Relaxed structures: Ag4Ru5

In Ag4Ru5, every Ag atom was replaced by Al, Ir or Pt. Each began in the structure of Ag4Ru5, and the atoms and the lattice relaxed within its symmetry.

Al4Ru5 (I4/mmm), relaxed in PBEsol (Quantum ESPRESSO):
{"group": "I4/mmm", "cell": {"a": 2.74, "c": 34.093}, "sites": [["Al", "4e", 0, 0, 0.2197], ["Al", "4e", 0, 0, 0.3429], ["Ru", "2a", 0, 0, 0], ["Ru", "4e", 0, 0, 0.1064], ["Ru", "4e", 0, 0, 0.4451]]}

Ir4Ru5 (I4/mmm), relaxed in r2SCAN (VASP):
{"group": "I4/mmm", "cell": {"a": 2.699, "c": 34.392}, "sites": [["Ir", "4e", 0, 0, 0.222], ["Ir", "4e", 0, 0, 0.335], ["Ru", "2a", 0, 0, 0], ["Ru", "4e", 0, 0, 0.1096], ["Ru", "4e", 0, 0, 0.4451]]}

Ir4Ru5 (I4/mmm), relaxed in PBEsol (Quantum ESPRESSO):
{"group": "I4/mmm", "cell": {"a": 2.683, "c": 34.168}, "sites": [["Ir", "4e", 0, 0, 0.222], ["Ir", "4e", 0, 0, 0.335], ["Ru", "2a", 0, 0, 0], ["Ru", "4e", 0, 0, 0.1096], ["Ru", "4e", 0, 0, 0.4451]]}

Pt4Ru5 (I4/mmm), relaxed in r2SCAN (VASP):
{"group": "I4/mmm", "cell": {"a": 2.709, "c": 35.199}, "sites": [["Pt", "4e", 0, 0, 0.2206], ["Pt", "4e", 0, 0, 0.3386], ["Ru", "2a", 0, 0, 0], ["Ru", "4e", 0, 0, 0.1059], ["Ru", "4e", 0, 0, 0.4462]]}

Pt4Ru5 (I4/mmm), relaxed in PBEsol (Quantum ESPRESSO):
{"group": "I4/mmm", "cell": {"a": 2.693, "c": 34.9}, "sites": [["Pt", "4e", 0, 0, 0.2206], ["Pt", "4e", 0, 0, 0.3384], ["Ru", "2a", 0, 0, 0], ["Ru", "4e", 0, 0, 0.1062], ["Ru", "4e", 0, 0, 0.4461]]}

Pt4Ru5 (I4/mmm), held on the lattice of Ag4Ru5, relaxed in r2SCAN (VASP):
{"group": "I4/mmm", "cell": {"a": 2.735, "c": 36.481}, "sites": [["Pt", "4e", 0, 0, 0.2203], ["Pt", "4e", 0, 0, 0.3396], ["Ru", "2a", 0, 0, 0], ["Ru", "4e", 0, 0, 0.105], ["Ru", "4e", 0, 0, 0.4464]]}

Pt4Ru5 (I4/mmm), held on the lattice of Ag4Ru5, relaxed in PBEsol (Quantum ESPRESSO):
{"group": "I4/mmm", "cell": {"a": 2.715, "c": 36.047}, "sites": [["Pt", "4e", 0, 0, 0.2204], ["Pt", "4e", 0, 0, 0.3391], ["Ru", "2a", 0, 0, 0], ["Ru", "4e", 0, 0, 0.1055], ["Ru", "4e", 0, 0, 0.4463]]}
